AgH4WNO4 (I-4)

This crystal was derived from AgH4WNS4 (I-4) by replacing S by O.

The geometry is from HSE06+D3 (VASP, 520 eV cutoff) under symmetry constraints. Values from r2SCAN+D3(BJ) (VASP) and the machine-learned potential PET-OMAD-S+D3(BJ) follow a separate relaxation.

Computing times, on virtual CPUs of a shared AMD EPYC server
Method | k-points | One run
HSE06+D3 (VASP) | 3×3×3 | 5.3 min on 8 CPUs
r2SCAN+D3(BJ) (VASP) | 6×6×6 | 4.4 min on 1 CPU
TASK (VASP) | 6×6×6 | 7.4 min on 1 CPU
DD-RSH-CAM (VASP) | 3×3×3 | 4.7 min on 6 CPUs
PET-OMAD-S+D3(BJ) | n/a | under 1 s on 1 CPU
One run is the wall time to compute the 11-atom cell from scratch, at fixed geometry with those k-points, plus any analysis of its bands, orbitals and charges, which differs between methods. One run of DD-RSH-CAM (VASP) leaves out the run for its permittivity. Semilocal runs correct the energies, forces and stresses of HSE06+D3 (VASP) for a coarse k-mesh, and a single run's time leaves them out.

A machine-learned potential finds that this structure, once disturbed, distorts and gains at least 81 meV per atom. Spin-orbit coupling is left out of the properties listed below, though the crystal holds W. Optical values are for the mean permittivity over polarisations, from direct transitions, broadened by 0.1 eV or more, and lack excitons, local fields and phonons. They have a k-mesh of their own (8×8×8), which can leave them a few per cent off. For HSE06+D3 they come from its own bands, often on a coarser mesh. The onset of absorption is not the band gap. In tests on known crystals, it was typically 23% too low in PBEsol and 8% too low in r2SCAN, but 9% too high with the hybrid HSE06. In tests on transparent crystals, the index at 589 nm was typically 11% too high in PBEsol and 6% too high in r2SCAN, and 3 or 4% off with the hybrid HSE06. HSE06+D3 (VASP): In tests on layered crystals, this functional mostly had a layer's own lattice within 1%, but put the layers 2 to 3% too far apart. The HSE06+D3 k-mesh is coarse, which can put its gap about 0.05 eV off.

{"space_group": "I-4 (No. 82)", "abc_angstrom": [7.161, 7.161, 6.013], "angles": [90, 90, 90], "sites": [["H", "8g", 0.1103, 0.4494, 0.1587], ["N", "2c", 0, 0.5, 0.25], ["O", "8g", 0.3501, 0.3619, 0.171], ["Ag", "2a", 0, 0, 0], ["W", "2b", 0, 0, 0.5]]}

Property | HSE06+D3 | r2SCAN+D3(BJ) | PET-OMAD-S+D3(BJ)
Band gap (eV) | 4.40 | 3.18 | n/a
Formation energy (eV/atom) | n/a | −1.062 | n/a
Volume per atom (Å³) | 14.02 | 12.64 | 12.31
Onset of strong absorption (10 per μm), in eV | 6.27 | 4.76 | n/a
Reflectance at 589 nm (%) | 6.1 | 9.0 | n/a
Refractive index at 589 nm | 1.66 | 1.85 | n/a

In HSE06+D3 the gap is indirect; the conduction edge is mainly Ag s and O s. The hybrid DD-RSH-CAM in the program VASP disagrees on the band gap, giving 6.97 eV. mBJ in the program VASP has no result, as it failed a test of convergence.

At 0 K, PET-OMAD-S+D3(BJ) finds it unstable, with imaginary vibration at the zone centre (down to 164i cm⁻¹).